Relaxed structures: Sc6InN7

Shear strain was applied to Sc6InN7 between [100] and [001]. The strain is the decrease of the right angle between them, in hundredths of a radian. Indices refer to the conventional cell of the ordered crystal (Immm). On the cubic axes of the simpler crystal in which Sc and In aren't told apart, [001] is of the type <110> and [100] is of the type <110>. Only the atoms relaxed in the strained cells.

Sc6InN7 (Immm), +2.25% shear strain between [100] and [001], relaxed in LDA (VASP):
{"group": "C2/m", "cell": {"a": 22.216, "b": 4.462, "c": 3.162, "beta": 96.89}, "sites": [["In", "2a", 0, 0, 0], ["N", "2b", 0, 0.5, 0], ["N", "4i", 0.0758, 0, 0.5805], ["N", "4i", 0.1427, 0.5, 0.1432], ["N", "4i", 0.2153, 0, 0.7171], ["Sc", "4i", 0.0724, 0.5, 0.5753], ["Sc", "4i", 0.1436, 0, 0.1449], ["Sc", "4i", 0.2146, 0.5, 0.7159]]}

Sc6InN7 (Immm), +4.5% shear strain between [100] and [001], relaxed in LDA (VASP):
{"group": "C2/m", "cell": {"a": 22.149, "b": 4.462, "c": 3.163, "beta": 95.62}, "sites": [["In", "2a", 0, 0, 0], ["N", "2b", 0, 0.5, 0], ["N", "4i", 0.0759, 0, 0.5852], ["N", "4i", 0.1426, 0.5, 0.1433], ["N", "4i", 0.2154, 0, 0.7192], ["Sc", "4i", 0.0725, 0.5, 0.5783], ["Sc", "4i", 0.1436, 0, 0.1458], ["Sc", "4i", 0.2147, 0.5, 0.7174]]}

Sc6InN7 (Immm), +6.75% shear strain between [100] and [001], relaxed in LDA (VASP):
{"group": "C2/m", "cell": {"a": 22.086, "b": 4.462, "c": 3.164, "beta": 94.35}, "sites": [["In", "2a", 0, 0, 0], ["N", "2b", 0, 0.5, 0], ["N", "4i", 0.0761, 0, 0.5903], ["N", "4i", 0.1425, 0.5, 0.1426], ["N", "4i", 0.2156, 0, 0.7221], ["Sc", "4i", 0.0726, 0.5, 0.5819], ["Sc", "4i", 0.1435, 0, 0.1462], ["Sc", "4i", 0.2149, 0.5, 0.7195]]}
